Computed properties of MgCd3Ag4 (Im-3m)

This crystal was built from MgAg (Pm-3m) by replacing 75% of the Mg by Cd in an ordered pattern.

Method
PBEsol: plane-wave DFT (VASP), gave the structure
PET-OMAD-S: machine-learned potential, relaxed for itself
PBE: plane-wave DFT (ABINIT), relaxed for itself

Computing times, on virtual CPUs of a shared server
Method | k-points | One run
PBEsol (VASP) | 8×8×8 | not given
PBE (ABINIT) | 8×8×8 | 3 min on 12 CPUs
PET-OMAD-S | n/a | under 1 s on 1 CPU
One run is the wall time to compute the 8-atom cell from scratch, at fixed geometry with those k-points, plus any analysis of its bands, orbitals and charges, which differs between methods.

The density of states is a broadened average over interpolated bands, and can be 20% or more from the value at the Fermi level itself. PBEsol: This metal's shear constants change too much with the k-mesh or smearing to give.

Structure
data_MgCd3Ag4
_symmetry_space_group_name_H-M 'Im-3m'
_symmetry_Int_Tables_number 229
_cell_length_a 6.608
_cell_length_b 6.608
_cell_length_c 6.608
_cell_angle_alpha 90
_cell_angle_beta 90
_cell_angle_gamma 90
loop_
_atom_site_label
_atom_site_fract_x
_atom_site_fract_y
_atom_site_fract_z
Cd1 0 0 0.5
Mg1 0 0 0
Ag1 0.25 0.25 0.25

Properties
Method | Formation energy (eV/atom) | Volume per atom (Å³) | Bulk modulus (GPa) | Density of states within 0.4 eV of E_F (states/eV per atom)
PBEsol | −0.123 | 18.03 | 92 | 0.25
PET-OMAD-S | −0.123 | 17.99 | 84 | n/a
PBE | −0.115 | 19.20 | n/a | 0.26

It has no band gap in PBEsol.

Stability
At 0 K, PBEsol finds a vibration that is very soft or unstable. Its PBEsol energy of mixing from MgAg and CdAg in the Pm-3m structure is −6 meV/atom.